Relaxed structures: Mn2Fe5Pd

In Mn2Fe5Pd, every Mn atom was replaced by Co, Cu or Pt. Each began in the structure of Mn2Fe5Pd, and the atoms and the lattice relaxed within its symmetry.

Pt2Fe5Pd (Imm2), held on the lattice of Mn2Fe5Pd, spin-polarized, relaxed in PBEsol (doubtful):
{"group": "Imm2", "cell": {"a": 2.491, "b": 15.955, "c": 4.329}, "sites": [["Fe", "2a", 0, 0, 0.3329], ["Fe", "4d", 0, 0.121, 0.6548], ["Fe", "4d", 0, 0.3816, 0.6783], ["Pd", "2b", 0, 0.5, 0.3324], ["Pt", "4d", 0, 0.2516, 0.3342]]}
